Relaxed structures: LuIrAl

The amount of Sn in LuIrAl was varied, by putting it in place of one Al atom in cells of 27 and 18 atoms. In each cell the atoms and the lattice relaxed.

LuIrAl (P-62m), relaxed in r2SCAN:
{"group": "P-62m", "cell": {"a": 6.925, "c": 3.951}, "sites": [["Al", "3f", 0, 0.2438, 0], ["Ir", "1b", 0, 0, 0.5], ["Ir", "2c", "1/3", "2/3", 0], ["Lu", "3g", 0, 0.5877, 0.5]]}

LuIrAl (P-62m), relaxed in r2SCAN+SOC:
{"group": "P-62m", "cell": {"a": 6.896, "c": 3.973}, "sites": [["Al", "3f", 0, 0.2435, 0], ["Ir", "1b", 0, 0, 0.5], ["Ir", "2c", "1/3", "2/3", 0], ["Lu", "3g", 0, 0.5877, 0.5]]}

LuIrAl (P-62m), relaxed in HSE06:
{"group": "P-62m", "cell": {"a": 6.958, "c": 3.943}, "sites": [["Al", "3f", 0, 0.2442, 0], ["Ir", "1b", 0, 0, 0.5], ["Ir", "2c", "1/3", "2/3", 0], ["Lu", "3g", 0, 0.5887, 0.5]]}

LuIrAl (P-62m), relaxed in HISS:
{"group": "P-62m", "cell": {"a": 6.934, "c": 3.944}, "sites": [["Al", "3f", 0, 0.2434, 0], ["Ir", "1b", 0, 0, 0.5], ["Ir", "2c", "1/3", "2/3", 0], ["Lu", "3g", 0, 0.5884, 0.5]]}

Sn substituting for Al in LuIrAl (P-62m), 11.1% Sn, relaxed in r2SCAN:
27
Lattice="-3.475 6.0642 3.9097 -3.5148 -6.0879 3.9106 6.9892 0.0227 3.9097" pbc="T T T"
Ir 0.03 0.051 1.677
Sn -0.853 -1.478 3.781
Al 1.663 0.047 3.809
Al -0.791 1.464 3.809
Ir 3.424 -2.074 3.933
Ir -3.509 1.928 3.933
Lu -2.068 -3.581 5.743
Lu 4.055 0.042 5.762
Lu -1.991 3.533 5.762
Lu 1.384 -2.433 5.881
Lu -2.798 -0.018 5.881
Ir 0.024 0.041 5.884
Lu 1.416 2.453 5.92
Al 2.505 -4.41 7.836
Ir -0.123 -3.966 7.807
Ir -3.373 -2.089 7.807
Ir 3.376 -1.923 7.806
Al -5.072 -0.035 7.836
Ir -3.353 1.962 7.806
Al -0.82 -1.42 7.906
Al 1.628 0.003 7.907
Al -0.811 1.411 7.907
Al 2.569 4.449 7.862
Lu 1.411 2.444 9.839
Lu 1.41 -2.479 9.864
Lu -2.852 -0.018 9.864
Ir -0.005 -0.008 10.041

Sn substituting for Al in LuIrAl (P-62m), 11.1% Sn, relaxed in PBEsol:
27
Lattice="-3.463 6.0414 3.8777 -3.5012 -6.0643 3.8788 6.9635 0.0217 3.8777" pbc="T T T"
Ir 0.031 0.053 1.677
Sn -0.855 -1.481 3.754
Al 1.672 0.042 3.783
Al -0.799 1.469 3.783
Ir 3.418 -2.057 3.904
Ir -3.49 1.932 3.904
Lu -2.059 -3.567 5.705
Lu 4.041 0.042 5.727
Lu -1.984 3.521 5.727
Lu 1.378 -2.424 5.825
Lu -2.789 -0.019 5.825
Ir 0.024 0.042 5.836
Lu 1.412 2.446 5.866
Ir -0.114 -3.961 7.743
Ir -3.374 -2.079 7.743
Ir 3.369 -1.928 7.741
Ir -3.355 1.953 7.741
Al 2.495 -4.395 7.769
Al -0.823 -1.426 7.834
Al -5.054 -0.037 7.769
Al 1.638 0.005 7.838
Al -0.814 1.421 7.838
Al 2.558 4.431 7.802
Lu 1.401 -2.467 9.777
Lu -2.837 -0.02 9.777
Lu 1.405 2.433 9.757
Ir -0.006 -0.01 9.945

Sn substituting for Al in LuIrAl (P-62m), 11.1% Sn, relaxed in r2SCAN+SOC:
27
Lattice="-3.4692 6.0566 3.9096 -3.5102 -6.0799 3.9088 6.9798 0.0239 3.9096" pbc="T T T"
Ir 0.028 0.049 1.682
Sn -0.853 -1.478 3.782
Al 1.664 0.049 3.809
Al -0.789 1.466 3.809
Ir 3.414 -2.07 3.933
Ir -3.5 1.921 3.933
Lu -2.066 -3.579 5.738
Lu 4.052 0.044 5.758
Lu -1.988 3.531 5.758
Lu 1.38 -2.427 5.883
Lu -2.792 -0.018 5.883
Ir 0.024 0.041 5.884
Lu 1.415 2.451 5.923
Al 2.501 -4.402 7.832
Ir -0.128 -3.958 7.804
Ir -3.364 -2.09 7.804
Ir 3.375 -1.915 7.803
Al -5.063 -0.035 7.832
Ir -3.346 1.965 7.803
Al -0.82 -1.419 7.906
Al 1.629 0.005 7.907
Al -0.81 1.413 7.907
Al 2.564 4.442 7.861
Lu 1.41 2.442 9.837
Lu 1.41 -2.475 9.861
Lu -2.848 -0.017 9.861
Ir -0.005 -0.008 10.036

Sn substituting for Al in LuIrAl (P-62m), 11.1% Sn, relaxed in HSE06:
27
Lattice="-3.4899 6.0826 3.9107 -3.5211 -6.0986 3.9076 7.0126 0.0189 3.9107" pbc="T T T"
Ir 0.029 0.05 1.643
Sn -0.847 -1.466 3.759
Al 1.655 0.048 3.785
Al -0.786 1.457 3.785
Lu -2.069 -3.584 5.704
Lu 4.074 0.04 5.728
Lu -2.002 3.548 5.728
Lu 1.377 -2.423 5.902
Lu -2.787 -0.019 5.902
Ir 0.022 0.038 5.888
Lu 1.411 2.443 5.94
Al 2.508 -4.394 7.838
Ir -0.155 -3.954 7.804
Ir -3.347 -2.112 7.804
Ir 3.396 -1.88 7.803
Al -5.059 -0.025 7.838
Ir 3.484 1.916 7.843
Ir -3.326 2 7.803
Ir -0.083 3.975 7.843
Al -0.819 -1.418 7.926
Al 1.624 0.002 7.927
Al -0.81 1.407 7.927
Al 2.563 4.439 7.866
Lu 1.417 -2.477 9.873
Lu -2.853 -0.012 9.873
Lu 1.415 2.451 9.855
Ir -0.002 -0.004 10.074

Sn substituting for Al in LuIrAl (P-62m), 11.1% Sn, relaxed in HISS:
27
Lattice="-3.4874 6.0655 3.9047 -3.5049 -6.0707 3.8968 6.9966 0.0126 3.9047" pbc="T T T"
Ir 0.028 0.048 1.614
Sn -0.835 -1.447 3.734
Al 1.635 0.047 3.755
Al -0.777 1.44 3.755
Lu -2.057 -3.563 5.658
Lu 4.066 0.037 5.681
Lu -2.001 3.54 5.681
Lu 1.37 -2.403 5.921
Lu -2.766 -0.015 5.921
Ir 0.02 0.035 5.879
Lu 1.4 2.425 5.953
Al 2.502 -4.358 7.824
Ir -0.188 -3.918 7.786
Ir -3.3 -2.122 7.786
Ir 3.398 -1.817 7.786
Al -5.025 -0.012 7.824
Ir 3.472 1.857 7.828
Ir -3.273 2.034 7.786
Ir -0.128 3.935 7.828
Al -0.809 -1.402 7.937
Al 1.606 0.004 7.936
Al -0.8 1.393 7.936
Al 2.543 4.404 7.852
Lu 1.415 2.45 9.845
Lu 1.421 -2.469 9.855
Lu -2.849 -0.004 9.855
Ir 0 0 10.084

Sn substituting for Al in LuIrAl (P-62m), 16.7% Sn, relaxed in r2SCAN:
{"group": "Amm2", "cell": {"a": 8.085, "b": 11.959, "c": 6.929}, "sites": [["Al", "2b", 0.5, 0, 0.2382], ["Al", "4d", 0, 0.1217, 0.8762], ["Al", "4e", 0.5, 0.1194, 0.8764], ["Ir", "4c", 0.2537, 0, 0.9933], ["Ir", "4d", 0, 0.1753, 0.5104], ["Ir", "4e", 0.5, 0.1641, 0.4961], ["Lu", "4c", 0.2528, 0, 0.5905], ["Lu", "8f", 0.2537, 0.2066, 0.2058], ["Sn", "2a", 0, 0, 0.2526]]}

Sn substituting for Al in LuIrAl (P-62m), 16.7% Sn, relaxed in PBEsol:
{"group": "Amm2", "cell": {"a": 7.949, "b": 11.961, "c": 6.935}, "sites": [["Al", "2b", 0.5, 0, 0.7586], ["Al", "4d", 0, 0.1228, 0.1245], ["Al", "4e", 0.5, 0.1212, 0.1253], ["Ir", "4c", 0.2542, 0, 0.0069], ["Ir", "4d", 0, 0.1746, 0.4904], ["Ir", "4e", 0.5, 0.1645, 0.5033], ["Lu", "4c", 0.252, 0, 0.4095], ["Lu", "8f", 0.2531, 0.2063, 0.7938], ["Sn", "2a", 0, 0, 0.7463]]}

Sn substituting for Al in LuIrAl (P-62m), 16.7% Sn, relaxed in r2SCAN+SOC:
{"group": "Amm2", "cell": {"a": 8.064, "b": 11.955, "c": 6.931}, "sites": [["Al", "2b", 0.5, 0, 0.7606], ["Al", "4d", 0, 0.1219, 0.1247], ["Al", "4e", 0.5, 0.1198, 0.1237], ["Ir", "4c", 0.2536, 0, 0.0062], ["Ir", "4d", 0, 0.1751, 0.4903], ["Ir", "4e", 0.5, 0.1644, 0.5034], ["Lu", "4c", 0.2529, 0, 0.4093], ["Lu", "8f", 0.2538, 0.2066, 0.7944], ["Sn", "2a", 0, 0, 0.7469]]}

Sn substituting for Al in LuIrAl (P-62m), 16.7% Sn, relaxed in HSE06:
{"group": "Amm2", "cell": {"a": 8.144, "b": 11.986, "c": 6.91}, "sites": [["Al", "2b", 0.5, 0, 0.7617], ["Al", "4d", 0, 0.1214, 0.124], ["Al", "4e", 0.5, 0.1183, 0.1234], ["Ir", "4c", 0.2535, 0, 0.0056], ["Ir", "4d", 0, 0.1758, 0.49], ["Ir", "4e", 0.5, 0.1639, 0.5037], ["Lu", "4c", 0.2522, 0, 0.4092], ["Lu", "8f", 0.2538, 0.2057, 0.7947], ["Sn", "2a", 0, 0, 0.7478]]}

Sn substituting for Al in LuIrAl (P-62m), 16.7% Sn, relaxed in HISS:
{"group": "Amm2", "cell": {"a": 8.163, "b": 11.943, "c": 6.871}, "sites": [["Al", "2b", 0.5, 0, 0.2378], ["Al", "4d", 0, 0.1205, 0.8756], ["Al", "4e", 0.5, 0.1176, 0.8775], ["Ir", "4c", 0.2531, 0, 0.9952], ["Ir", "4d", 0, 0.1762, 0.5091], ["Ir", "4e", 0.5, 0.1642, 0.4966], ["Lu", "4c", 0.2525, 0, 0.5907], ["Lu", "8f", 0.254, 0.2058, 0.2053], ["Sn", "2a", 0, 0, 0.2518]]}
